Relaxed structures: BaRh2GeP

In BaRh2GeP, a fraction x of the P atoms was replaced by As. Every composition used one cell of 10 atoms with 2 of these sites, and the atoms and the lattice relaxed.

BaRh2GeP (Fmm2), relaxed in r2SCAN (our DFT code):
{"group": "Fmm2", "cell": {"a": 5.678, "b": 5.68, "c": 12.93}, "sites": [["Ba", "4a", 0, 0, 0.9996], ["Ge", "4a", 0, 0, 0.6538], ["P", "4a", 0, 0, 0.3516], ["Rh", "8b", 0.25, 0.25, 0.263]]}

BaRh2GeP (Fmm2), relaxed in PBEsol (our DFT code):
{"group": "Fmm2", "cell": {"a": 5.639, "b": 5.642, "c": 12.654}, "sites": [["Ba", "4a", 0, 0, 0.9995], ["Ge", "4a", 0, 0, 0.6506], ["P", "4a", 0, 0, 0.3542], ["Rh", "8b", 0.25, 0.25, 0.2633]]}

BaRh2GeP (Fmm2), relaxed in SOGGA (VASP):
{"group": "Fmm2", "cell": {"a": 5.616, "b": 5.619, "c": 12.566}, "sites": [["Ba", "4a", 0, 0, 0.9995], ["Ge", "4a", 0, 0, 0.6497], ["P", "4a", 0, 0, 0.355], ["Rh", "8b", 0.25, 0.25, 0.2633]]}

BaRh2GeP (Fmm2), relaxed in r2SCAN+SOC (our DFT code):
{"group": "Fmm2", "cell": {"a": 5.678, "b": 5.68, "c": 12.93}, "sites": [["Ba", "4a", 0, 0, 0.9996], ["Ge", "4a", 0, 0, 0.6537], ["P", "4a", 0, 0, 0.3516], ["Rh", "8b", 0.25, 0.25, 0.263]]}

BaRh2GeP (Fmm2), relaxed in HSE06 (our DFT code):
{"group": "Fmm2", "cell": {"a": 5.65, "b": 5.653, "c": 12.895}, "sites": [["Ba", "4a", 0, 0, 0.9989], ["Ge", "4a", 0, 0, 0.6541], ["P", "4a", 0, 0, 0.3512], ["Rh", "8b", 0.25, 0.25, 0.2634]]}

Ba2Rh4Ge2AsP (Amm2), relaxed in PBEsol (our DFT code):
{"group": "Amm2", "cell": {"a": 5.7, "b": 5.697, "c": 12.619}, "sites": [["As", "2a", 0, 0, 0.3645], ["Ba", "2a", 0, 0, 0.0014], ["Ba", "2b", 0.5, 0, 0.5019], ["Ge", "2a", 0, 0, 0.651], ["Ge", "2b", 0.5, 0, 0.1507], ["P", "2b", 0.5, 0, 0.8508], ["Rh", "8f", 0.2521, 0.2479, 0.7604]]}

Ba2Rh4Ge2AsP (Amm2), relaxed in SOGGA (VASP):
{"group": "Amm2", "cell": {"a": 5.679, "b": 5.675, "c": 12.523}, "sites": [["As", "2a", 0, 0, 0.6344], ["Ba", "2a", 0, 0, 0.9986], ["Ba", "2b", 0.5, 0, 0.4981], ["Ge", "2a", 0, 0, 0.35], ["Ge", "2b", 0.5, 0, 0.8502], ["P", "2b", 0.5, 0, 0.1485], ["Rh", "8f", 0.252, 0.2479, 0.2396]]}

Ba2Rh4Ge2AsP (Amm2), relaxed in r2SCAN+SOC (our DFT code):
{"group": "Amm2", "cell": {"a": 5.737, "b": 5.736, "c": 12.917}, "sites": [["As", "2a", 0, 0, 0.3613], ["Ba", "2a", 0, 0, 0.0015], ["Ba", "2b", 0.5, 0, 0.502], ["Ge", "2a", 0, 0, 0.6543], ["Ge", "2b", 0.5, 0, 0.1539], ["P", "2b", 0.5, 0, 0.8484], ["Rh", "8f", 0.2524, 0.2476, 0.7601]]}

Ba2Rh4Ge2AsP (Amm2), relaxed in HSE06 (our DFT code):
{"group": "Amm2", "cell": {"a": 5.71, "b": 5.708, "c": 12.884}, "sites": [["As", "2a", 0, 0, 0.3611], ["Ba", "2a", 0, 0, 0.0008], ["Ba", "2b", 0.5, 0, 0.5014], ["Ge", "2a", 0, 0, 0.6545], ["Ge", "2b", 0.5, 0, 0.1546], ["P", "2b", 0.5, 0, 0.8477], ["Rh", "8f", 0.2522, 0.2476, 0.7604]]}

BaRh2GeAs (Fmm2), relaxed in SOGGA (VASP):
{"group": "Fmm2", "cell": {"a": 5.734, "b": 5.739, "c": 12.459}, "sites": [["As", "4a", 0, 0, 0.3627], ["Ba", "4a", 0, 0, 0.0032], ["Ge", "4a", 0, 0, 0.6501], ["Rh", "8b", 0.25, 0.25, 0.2574]]}

BaRh2GeAs (Fmm2), relaxed in r2SCAN+SOC (our DFT code):
{"group": "Fmm2", "cell": {"a": 5.792, "b": 5.793, "c": 12.895}, "sites": [["As", "4a", 0, 0, 0.3585], ["Ba", "4a", 0, 0, 0.0034], ["Ge", "4a", 0, 0, 0.6546], ["Rh", "8b", 0.25, 0.25, 0.2572]]}
